Relaxed structures: GeSb4S7

In GeSb4S7, every Sb atom was replaced by P or As. Each began in the structure of GeSb4S7, and the atoms and the lattice relaxed within its symmetry.

GeSb4S7 (P-3m1), relaxed in rev-vdW-DF2 (Quantum ESPRESSO):
{"group": "P-3m1", "cell": {"a": 3.899, "c": 21.517}, "sites": [["Ge", "1a", 0, 0, 0], ["S", "1b", 0, 0, 0.5], ["S", "2c", 0, 0, 0.2235], ["S", "2d", "1/3", "2/3", 0.6522], ["S", "2d", "1/3", "2/3", 0.9291], ["Sb", "2d", "1/3", "2/3", 0.1564], ["Sb", "2d", "1/3", "2/3", 0.4153]]}

GeP4S7 (P-3m1), unstable to distortion according to a learned potential, relaxed in rev-vdW-DF2 (Quantum ESPRESSO):
{"group": "P-3m1", "cell": {"a": 3.512, "c": 20.662}, "sites": [["Ge", "1a", 0, 0, 0], ["P", "2d", "1/3", "2/3", 0.1583], ["P", "2d", "1/3", "2/3", 0.4236], ["S", "1b", 0, 0, 0.5], ["S", "2c", 0, 0, 0.2201], ["S", "2d", "1/3", "2/3", 0.6398], ["S", "2d", "1/3", "2/3", 0.9191]]}

GeAs4S7 (P-3m1), unstable to distortion according to a learned potential, relaxed in rev-vdW-DF2 (Quantum ESPRESSO):
{"group": "P-3m1", "cell": {"a": 3.656, "c": 20.93}, "sites": [["As", "2d", "1/3", "2/3", 0.1581], ["As", "2d", "1/3", "2/3", 0.4197], ["Ge", "1a", 0, 0, 0], ["S", "1b", 0, 0, 0.5], ["S", "2c", 0, 0, 0.2221], ["S", "2d", "1/3", "2/3", 0.6452], ["S", "2d", "1/3", "2/3", 0.9235]]}

GeAs4S7 (P-3m1), held on the lattice of GeSb4S7, relaxed in r2SCAN+rVV10 (VASP):
{"group": "P-3m1", "cell": {"a": 3.875, "c": 21.664}, "sites": [["As", "2d", "1/3", "2/3", 0.1476], ["As", "2d", "1/3", "2/3", 0.4249], ["Ge", "1a", 0, 0, 0], ["S", "1b", 0, 0, 0.5], ["S", "2c", 0, 0, 0.2048], ["S", "2d", "1/3", "2/3", 0.6334], ["S", "2d", "1/3", "2/3", 0.9291]]}

GeAs4S7 (P-3m1), held on the lattice of GeSb4S7, relaxed in rev-vdW-DF2 (Quantum ESPRESSO):
{"group": "P-3m1", "cell": {"a": 3.899, "c": 21.52}, "sites": [["As", "2d", "1/3", "2/3", 0.1496], ["As", "2d", "1/3", "2/3", 0.4239], ["Ge", "1a", 0, 0, 0], ["S", "1b", 0, 0, 0.5], ["S", "2c", 0, 0, 0.2078], ["S", "2d", "1/3", "2/3", 0.6353], ["S", "2d", "1/3", "2/3", 0.928]]}
